Computed properties of CoIrNi2Cu4 (Pm)

This crystal was built from CoNiCu2 (P3m1; itself made from Ni by substitution) by making a 1 + 1 superlattice of Co and Ir (11-20) planes.

The geometry is from PBE (VASP, 500 eV cutoff) under symmetry constraints. Single-point runs followed with r2SCAN (VASP). Values from the machine-learned potential PET-OMat-S follow a separate relaxation.

Computing times, on virtual CPUs of a shared server
Method | k-points | One run
PBE (VASP) | 15×9×5 | 4 min on 12 CPUs
r2SCAN (VASP) | 15×9×5 | 10 min on 16 CPUs
PET-OMat-S | n/a | under 1 s on 1 CPU
One run is the wall time to compute the 8-atom cell from scratch, at fixed geometry with those k-points, plus any analysis of its bands, orbitals and charges, which differs between methods.

The density of states is a broadened average over interpolated bands, and can be 20% or more from the value at the Fermi level itself. The spins were started parallel, and another order may lie lower.

data_CoIrNi2Cu4
_symmetry_space_group_name_H-M 'Pm'
_symmetry_Int_Tables_number 6
_cell_length_a 4.42
_cell_length_b 2.582
_cell_length_c 8.413
_cell_angle_alpha 90
_cell_angle_beta 90.03
_cell_angle_gamma 90
loop_
_atom_site_label
_atom_site_fract_x
_atom_site_fract_y
_atom_site_fract_z
Ir1 0.6715 0 0.8692
Co1 0.1698 0.5 0.8668
Ni1 0.3279 0 0.626
Ni2 0.8352 0.5 0.6242
Cu1 0.329 0 0.1265
Cu2 0.8329 0.5 0.1297
Cu3 0.6664 0 0.3792
Cu4 0.1674 0.5 0.3783

Formation energy (eV/atom): PBE gives 0.051, PET-OMat-S gives 0.050
Spin moment per atom (μB): PBE gives 0.35, r2SCAN gives 0.46
Volume per atom (Å³): PBE gives 12.00, PET-OMat-S gives 11.88
Bulk modulus (GPa): PET-OMat-S gives 170
Density of states within 0.4 eV of E_F (states/eV per atom): PBE gives 0.97, r2SCAN gives 0.78

It has no band gap in PBE, and the states at the Fermi level are mainly Ni d and Co d.

At 0 K, PET-OMat-S finds no imaginary vibration in a supercell of 64 atoms. In PBE it is unstable against its elements.